Relaxed structures: TaNbO5

In TaNbO5, every O atom was replaced by S or Se. Each began in the structure of TaNbO5, and the atoms and the lattice relaxed within its symmetry.

TaNbO5 (Immm), relaxed in r2SCAN (VASP):
{"group": "Immm", "cell": {"a": 3.839, "b": 7.722, "c": 13.07}, "sites": [["Nb", "4i", 0, 0, 0.3548], ["O", "2b", 0, 0.5, 0.5], ["O", "2c", 0, 0, 0.5], ["O", "4i", 0, 0, 0.1829], ["O", "4j", 0, 0.5, 0.1868], ["O", "8l", 0, 0.2485, 0.3505], ["Ta", "4j", 0, 0.5, 0.3543]]}

TaNbO5 (Immm), relaxed in PBEsol (VASP):
{"group": "Immm", "cell": {"a": 3.838, "b": 7.719, "c": 13.02}, "sites": [["Nb", "4i", 0, 0, 0.3544], ["O", "2b", 0, 0.5, 0.5], ["O", "2c", 0, 0, 0.5], ["O", "4i", 0, 0, 0.1832], ["O", "4j", 0, 0.5, 0.1866], ["O", "8l", 0, 0.2484, 0.3502], ["Ta", "4j", 0, 0.5, 0.3537]]}

TaNbS5 (Immm), unstable to distortion according to a learned potential, relaxed in PBEsol (VASP):
{"group": "Immm", "cell": {"a": 4.86, "b": 9.448, "c": 14.547}, "sites": [["Nb", "4i", 0, 0, 0.3399], ["S", "2b", 0, 0.5, 0.5], ["S", "2c", 0, 0, 0.5], ["S", "4i", 0, 0, 0.1664], ["S", "4j", 0, 0.5, 0.1675], ["S", "8l", 0, 0.2503, 0.3366], ["Ta", "4j", 0, 0.5, 0.3388]]}

TaNbSe5 (C2/m), unstable to distortion according to a learned potential, relaxed in PBEsol (VASP):
{"group": "C2/m", "cell": {"a": 16.089, "b": 9.92, "c": 5.106, "beta": 108.47}, "sites": [["Nb", "4i", 0.1605, 0.5, 0.6597], ["Se", "2c", 0, 0, 0.5], ["Se", "2d", 0, 0.5, 0.5], ["Se", "4i", 0.1661, 0, 0.1654], ["Se", "4i", 0.1671, 0.5, 0.1665], ["Se", "8j", 0.1656, 0.2496, 0.665], ["Ta", "4i", 0.1617, 0, 0.6605]]}
